Relaxed structures: Ca2ZnSn

One point defect at a time was put into Ca2ZnSn: Sn-on-Zn antisite; Ca interstitial. The perfect cell has 32 atoms. Its lattice was held, and the atoms relaxed.

Ca2ZnSn (P4/mmm), relaxed in r2SCAN (our DFT code):
{"group": "P4/mmm", "cell": {"a": 5.289, "c": 3.784}, "sites": [["Ca", "2e", 0, 0.5, 0.5], ["Sn", "1c", 0.5, 0.5, 0], ["Zn", "1a", 0, 0, 0]]}

Ca2ZnSn (P4/mmm), relaxed in PBEsol (our DFT code):
{"group": "P4/mmm", "cell": {"a": 5.232, "c": 3.735}, "sites": [["Ca", "2e", 0, 0.5, 0.5], ["Sn", "1c", 0.5, 0.5, 0], ["Zn", "1a", 0, 0, 0]]}

Ca2ZnSn (P4/mmm), relaxed in rev-vdW-DF2 (CP2K):
{"group": "P4/mmm", "cell": {"a": 5.328, "c": 3.804}, "sites": [["Ca", "2e", 0, 0.5, 0.5], ["Sn", "1c", 0.5, 0.5, 0], ["Zn", "1a", 0, 0, 0]]}

A neutral Sn-on-Zn antisite in Ca2ZnSn (P4/mmm), 32-atom cell, relaxed in r2SCAN (our DFT code):
{"group": "I4/mmm", "cell": {"a": 10.577, "c": 15.137}, "sites": [["Ca", "16n", 0, 0.2501, 0.3749], ["Ca", "16n", 0, 0.2528, 0.1254], ["Sn", "2a", 0, 0, 0], ["Sn", "8f", 0.25, 0.25, 0.25], ["Sn", "8h", 0.2462, 0.2462, 0.5], ["Zn", "2b", 0, 0, 0.5], ["Zn", "4c", 0, 0.5, 0], ["Zn", "4d", 0, 0.5, 0.25], ["Zn", "4e", 0, 0, 0.2566]]}

A neutral Sn-on-Zn antisite in Ca2ZnSn (P4/mmm), 32-atom cell, relaxed in PBEsol (our DFT code):
{"group": "I4/mmm", "cell": {"a": 10.464, "c": 14.939}, "sites": [["Ca", "16n", 0, 0.2498, 0.3752], ["Ca", "16n", 0, 0.2535, 0.1259], ["Sn", "2a", 0, 0, 0], ["Sn", "8f", 0.25, 0.25, 0.25], ["Sn", "8h", 0.2474, 0.2474, 0.5], ["Zn", "2b", 0, 0, 0.5], ["Zn", "4c", 0, 0.5, 0], ["Zn", "4d", 0, 0.5, 0.25], ["Zn", "4e", 0, 0, 0.2554]]}

A neutral Sn-on-Zn antisite in Ca2ZnSn (P4/mmm), 32-atom cell, relaxed in rev-vdW-DF2 (CP2K):
{"group": "I4/mmm", "cell": {"a": 10.657, "c": 15.215}, "sites": [["Ca", "16n", 0, 0.2495, 0.3751], ["Ca", "16n", 0, 0.2543, 0.126], ["Sn", "2a", 0, 0, 0], ["Sn", "8f", 0.25, 0.25, 0.25], ["Sn", "8h", 0.2473, 0.2473, 0.5], ["Zn", "2b", 0, 0, 0.5], ["Zn", "4c", 0, 0.5, 0], ["Zn", "4d", 0, 0.5, 0.25], ["Zn", "4e", 0, 0, 0.2549]]}

A neutral Ca interstitial in Ca2ZnSn (P4/mmm), 32-atom cell, relaxed in r2SCAN (our DFT code):
33
Lattice="0 10.5774 0 -10.5774 0 0 5.2887 5.2887 7.5685" pbc="T T T"
Zn -0.197 5.369 0.022
Ca -7.158 10.643 1.312
Ca -7.843 5.363 1.734
Ca -5.123 7.892 1.75
Ca -5.122 2.844 1.753
Ca -2.702 5.359 1.772
Ca -0.007 2.869 1.919
Ca -0.002 7.863 1.905
Ca -2.694 10.647 2.184
Zn 1.049 10.64 2.869
Sn -7.866 2.435 3.416
Sn -7.87 8.29 3.422
Zn 0.07 5.377 3.605
Zn -5.503 10.656 3.711
Zn -5.029 5.379 3.933
Sn -2.573 8 3.919
Sn -2.545 13.267 3.947
Zn -0.592 10.716 4.535
Ca 2.714 5.375 5.129
Ca -5.391 8.15 5.431
Ca -5.381 13.166 5.423
Ca -2.264 5.363 5.5
Ca 0.17 7.968 5.635
Ca 2.586 10.661 5.718
Ca 0.204 13.402 5.651
Ca -3.117 10.631 5.77
Zn -0.238 10.681 7.245
Zn 0.722 5.394 7.392
Sn -2.719 7.947 7.382
Sn -2.705 13.338 7.357
Ca -5.195 5.369 7.459
Sn 2.811 7.712 7.505
Sn 2.827 13.601 7.499
